Relaxed structures: SnSb2Te4

Biaxial strain was applied to a sheet of SnSb2Te4 in its plane. Positive strain is tensile. Only the atoms relaxed in the strained cells.

A sheet of SnSb2Te4, -1% biaxial strain in its plane, relaxed in PBEsol (GPAW):
7
Lattice="4.2363 0 0 -2.1181 3.6687 0 0 0 24.1057" pbc="T T F"
Te 0 0 6.497
Sb 2.118 1.223 8.172
Te 0 2.446 10.148
Sn 0 0 12.053
Te 2.118 1.223 13.957
Sb 0 2.446 15.933
Te 0 0 17.609

A sheet of SnSb2Te4, +1% biaxial strain in its plane, relaxed in PBEsol (GPAW):
7
Lattice="4.3219 0 0 -2.1609 3.7428 0 0 0 24.1057" pbc="T T F"
Te 0 0 6.606
Sb 2.161 1.248 8.244
Te 0 2.495 10.183
Sn 0 0 12.053
Te 2.161 1.248 13.923
Sb 0 2.495 15.862
Te 0 0 17.499

A sheet of SnSb2Te4, +2% biaxial strain in its plane, relaxed in PBEsol (GPAW):
7
Lattice="4.3646 0 0 -2.1823 3.7799 0 0 0 24.1057" pbc="T T F"
Te 0 0 6.661
Sb 2.182 1.26 8.279
Te 0 2.52 10.2
Sn 0 0 12.053
Te 2.182 1.26 13.906
Sb 0 2.52 15.827
Te 0 0 17.445
